Relaxed structures: Ba2Pt6BSb

One point defect at a time was put into Ba2Pt6BSb: Ba vacancy; Pt vacancy; Ba interstitial. The perfect cell has 30 atoms. Its lattice was held, and the atoms relaxed.

Ba2Pt6BSb (R-3m), relaxed in r2SCAN:
{"group": "R-3m", "cell": {"a": 6.119, "c": 18.869}, "sites": [["B", "3a", 0, 0, 0], ["Ba", "6c", 0, 0, 0.2171], ["Pt", "18h", 0.026, 0.513, 0.2795], ["Sb", "3b", 0, 0, 0.5]]}

Ba2Pt6BSb (started in R-3m), relaxed in PBEsol (doubtful: it relaxed to a cell whose proportions differ from the given one's by over 8%):
{"group": "C2/m", "cell": {"a": 10.356, "b": 5.979, "c": 7.263, "beta": 118.38}, "sites": [["B", "2a", 0, 0, 0], ["Ba", "4i", 0.2171, 0, 0.6511], ["Pt", "4i", 0.233, 0, 0.1651], ["Pt", "8j", 0.0341, 0.267, 0.8351], ["Sb", "2d", 0, 0.5, 0.5]]}

A neutral Ba vacancy in Ba2Pt6BSb (R-3m), 30-atom cell, relaxed in r2SCAN:
29
Lattice="3.0595 1.7664 6.2896 -6.119 -3.5328 6.2896 0 -10.5985 0" pbc="T T T"
B -0.02 -0.011 0.265
Pt -0.014 -8.517 0.861
Ba -0.017 -3.3 2.265
Sb 0.067 -7.084 3.133
Ba -2.969 -5.352 4.161
Pt -3.026 -10.746 5.244
Pt 1.513 -8.011 5.249
Pt -1.641 -2.546 5.244
Pt -1.285 -8.067 5.25
Pt -4.473 -2.583 5.315
Pt 1.55 -2.378 5.25
Pt -4.838 -7.716 5.38
Pt 0.078 -5.631 5.38
B -3.097 -8.787 6.107
B 0.021 -3.588 6.107
Pt 1.119 0.646 7.084
Pt -4.323 -4.586 7.151
Pt -4.661 -9.657 7.328
Pt -2.937 -7.004 7.334
Pt -1.515 -4.507 7.328
Pt 1.644 -4.341 7.334
Pt -1.582 -9.809 7.383
Pt -0.107 -1.765 7.383
Ba -3.204 -1.85 8.511
Ba 0.193 -7.197 8.554
Sb -3.042 -5.232 9.422
Sb -0.087 -0.05 9.438
Ba -3.06 -8.727 10.451
Pt -3.122 -3.517 11.538

A neutral Ba vacancy in Ba2Pt6BSb (R-3m), 30-atom cell, relaxed in PBEsol (doubtful: it relaxed to a cell whose proportions differ from the given one's by over 8%):
29
Lattice="2.9894 1.7259 6.3907 -5.9788 -3.4519 6.3907 0 -10.3556 0" pbc="T T T"
B -0.013 -0.008 0.236
Pt -0.027 -8.319 0.883
Ba -0.007 -3.264 2.301
Sb 0.054 -6.928 3.186
Ba -2.918 -5.219 4.224
Pt -2.958 -10.49 5.319
Pt -1.277 -7.869 5.319
Pt 1.481 -7.821 5.299
Pt -1.596 -2.495 5.319
Pt 1.515 -2.349 5.319
Pt -4.693 -7.574 5.425
Pt 0.063 -5.455 5.425
Pt -4.403 -2.542 5.364
B -3.013 -8.602 6.252
B 0.012 -3.486 6.252
Pt -4.229 -4.493 7.274
Pt 1.16 0.67 7.258
Pt -1.53 -9.583 7.504
Pt -4.554 -9.438 7.471
Pt -2.873 -6.87 7.484
Pt -1.482 -4.403 7.471
Pt 1.582 -4.231 7.484
Pt -0.096 -1.711 7.504
Ba -3.127 -1.805 8.63
Ba 0.159 -7.004 8.692
Sb -2.983 -5.119 9.577
Sb -0.066 -0.038 9.59
Ba -2.99 -8.548 10.615
Pt -3.043 -3.437 11.69

A neutral Pt vacancy in Ba2Pt6BSb (R-3m), 30-atom cell, relaxed in r2SCAN:
29
Lattice="3.0595 1.7664 6.2896 -6.119 -3.5328 6.2896 0 -10.5985 0" pbc="T T T"
B -0.078 -10.629 0.35
Pt -0.05 -8.594 0.992
Ba 0.065 -3.455 2.158
Sb 0.054 -7.077 3.17
Ba -0.136 -0.137 4.171
Ba -2.931 -5.152 4.272
Pt -4.786 -13.202 5.179
Pt -3.22 -10.865 5.245
Pt 1.428 -8.011 5.279
Pt -1.367 -7.907 5.287
Pt -4.662 -7.689 5.315
Pt 0.112 -5.517 5.322
Pt 1.74 -2.477 5.261
B -3.092 -8.848 6.137
B 0.119 -3.56 6.091
Pt 1.21 0.677 7.237
Pt -1.561 -9.859 7.263
Pt -4.693 -9.716 7.288
Pt -2.945 -6.885 7.303
Pt -4.373 -4.488 7.268
Pt -1.372 -4.468 7.343
Pt 0.042 -1.861 7.335
Pt 1.669 -4.379 7.379
Ba -3.102 -1.816 8.377
Ba 0.046 -7.115 8.537
Sb -0.198 -10.681 9.418
Sb -2.947 -5.177 9.411
Ba -3.083 -8.732 10.372
Pt -3.089 -3.497 11.535

A neutral Pt vacancy in Ba2Pt6BSb (R-3m), 30-atom cell, relaxed in PBEsol (doubtful: it relaxed to a cell whose proportions differ from the given one's by over 8%):
29
Lattice="2.9894 1.7259 6.3907 -5.9788 -3.4519 6.3907 0 -10.3556 0" pbc="T T T"
B -0.017 -10.361 0.06
Pt -0.052 -8.507 1.051
Ba 0.063 -3.44 2.197
Sb -0.047 -6.96 3.218
Ba -2.898 -5.017 4.332
Ba -0.094 -0.163 4.338
Pt -4.549 -12.772 5.266
Pt -3.163 -10.371 5.253
Pt 1.361 -7.833 5.312
Pt -4.486 -7.649 5.325
Pt 1.718 -2.534 5.347
Pt -1.436 -7.764 5.35
Pt 0.049 -5.39 5.383
B 0.041 -3.453 6.202
B -3.003 -8.616 6.525
Pt -1.386 -9.659 7.399
Pt -4.652 -9.572 7.43
Pt -2.943 -6.657 7.402
Pt -4.344 -4.3 7.45
Pt -1.432 -4.307 7.438
Pt 1.365 0.723 7.431
Pt 1.556 -4.342 7.485
Pt 0.075 -1.774 7.457
Ba -2.995 -12.079 8.577
Ba -0.015 -6.938 8.61
Sb -0.056 -10.364 9.6
Sb -2.91 -5.091 9.577
Ba -3.057 -8.599 10.446
Pt -2.949 -3.534 11.732

A neutral Ba interstitial in Ba2Pt6BSb (R-3m), 30-atom cell, relaxed in r2SCAN:
31
Lattice="3.0595 1.7664 6.2896 -6.119 -3.5328 6.2896 0 -10.5985 0" pbc="T T T"
Pt 0.043 -9.48 1.699
Ba -0.015 -3.545 2.092
Sb 0.114 -7 2.959
Ba -3.153 -5.272 4.304
Ba -0.023 -0.095 4.304
Pt 1.646 -8.061 5.001
Pt -0.039 -5.143 5.001
Pt -4.645 -13.207 5.093
Pt -3.209 -10.626 5.079
Pt -4.688 -8.064 5.079
Pt 1.538 -2.718 5.093
Pt -1.873 -2.483 5.302
Pt -0.974 -7.628 5.394
B -2.77 -8.665 5.801
Ba 2.698 -5.508 6.158
B -0.117 -3.438 6.191
Pt -1.319 -9.757 7.044
Pt -2.99 -6.862 7.044
Pt -4.485 -4.576 7.24
Pt -1.686 -4.454 7.246
Pt -0.086 -1.596 7.24
Pt 1.419 0.766 7.246
Pt -4.234 -9.51 7.385
Pt 0.99 -4.055 7.989
Ba -3.078 -12.372 8.382
Ba 0.114 -7 8.522
Sb -0.006 -10.585 9.353
Sb -3.05 -5.311 9.353
Ba -2.832 -8.701 9.551
Pt -3.086 -3.913 11.591
B -3.036 -1.915 12.481

A neutral Ba interstitial in Ba2Pt6BSb (R-3m), 30-atom cell, relaxed in PBEsol:
31
Lattice="2.9894 1.7259 6.3907 -5.9788 -3.4519 6.3907 0 -10.3556 0" pbc="T T T"
Pt 0.065 -9.269 1.812
Ba -0.007 -3.411 2.048
Sb 0.136 -6.825 2.994
Ba -3.099 -5.226 4.409
Ba -0.096 -0.071 4.409
Pt 1.663 -7.98 4.969
Pt -0.1 -4.926 4.969
Pt -3.173 -10.438 5.192
Pt -4.647 -7.885 5.192
Pt -4.494 -2.601 5.165
Pt 1.479 -2.591 5.165
Pt -1.731 -2.518 5.295
Pt -0.894 -7.42 5.458
B -2.7 -8.463 5.818
Ba 2.529 -5.443 6.294
B -5.945 -3.501 6.377
B -0.025 -3.398 6.377
Pt -1.342 -9.45 7.2
Pt -2.876 -6.793 7.2
Pt -4.338 -4.481 7.319
Pt -0.071 -1.516 7.319
Pt 1.364 -9.536 7.362
Pt -1.597 -4.407 7.362
Pt -4.156 -9.303 7.499
Pt 0.973 -3.939 8.202
Ba -2.958 -1.752 8.438
Ba 0.082 -6.856 8.773
Sb -2.998 -5.177 9.492
Sb -0.003 -0.008 9.492
Ba -2.836 -8.541 9.79
Pt -3.046 -3.692 11.686
